Computed properties of BeMg3Te2S2 (Cm)

BeMg3Te2S2 was modelled from BeCd3Te4 (Cm; itself made from CdTe by substitution) by replacing Cd by Mg, then replacing 50% of the Te by S in an ordered pattern.

Our DFT code relaxed the cell in r2SCAN, with our DFT code's soft PAW datasets, plane waves to 500 eV, Gaussian smearing of 0.02 eV. That geometry also served for the hybrid HSE06 (VASP). A copy was also relaxed with PBEsol (our DFT code).

Computing times, on virtual CPUs of a shared AMD EPYC server
Method | k-points | One run
r2SCAN (our DFT code) | 7×7×4 | 92 s on 1 CPU
PBEsol (our DFT code) | 7×7×4 | 59 s on 1 CPU
r2SCAN+D3(BJ)-ATM (our DFT code) | 7×7×4 | 70 s on 1 CPU
v2-sregTM (VASP) | 7×7×4 | not given
r2SCANh (VASP) | 4×4×2 | not given
HSE06 (VASP) | 4×4×2 | not given
One run is the wall time to compute the 8-atom cell from scratch, at fixed geometry with those k-points, plus any analysis of its bands, orbitals and charges, which differs between methods.

Spin-orbit coupling is left out of the properties listed below, though the crystal holds Te. The formation energy's elemental references include the S8 molecule.

The crystal is monoclinic (Cm). Its primitive cell in fractional coordinates:
a, b, c = 7.275, 7.275, 7.182 Å; α, β, γ = 100.44°, 100.44°, 32.67°
Be 0.9873 0.9873 0.9773
Mg 0.5165 0.5165 0.539
Mg 0.2638 0.2638 0.7366
Mg 0.7396 0.7396 0.2641
S 0.6964 0.6964 0.5734
S 0.4426 0.4426 0.8315
Te 0.1639 0.1639 0.0344
Te 0.9399 0.9399 0.2937

Property | r2SCAN | HSE06 | PBEsol
Band gap (eV) | 2.17 | 2.52 | 1.56
Formation energy (eV/atom) | −1.116 | n/a | −0.917
Volume per atom (Å³) | 25.19 | n/a | 24.78
Mean static permittivity | n/a | n/a | 9.7
Bulk modulus (GPa) | n/a | n/a | 50
Harmonic-mean hole mass (m_e) | 0.62 | n/a | 0.58

In r2SCAN the gap is nearly direct; the valence edge is mainly Te p.

At 0 K, r2SCAN finds no imaginary vibration at the zone centre, though the machine-learned potential SevenNet-l3i5 finds it unstable, with imaginary vibration at the zone centre (down to 70i cm⁻¹). Its r2SCAN energy of mixing from BeMg3Te4 and BeMg3S4 in the Cm structure is +68 meV/atom.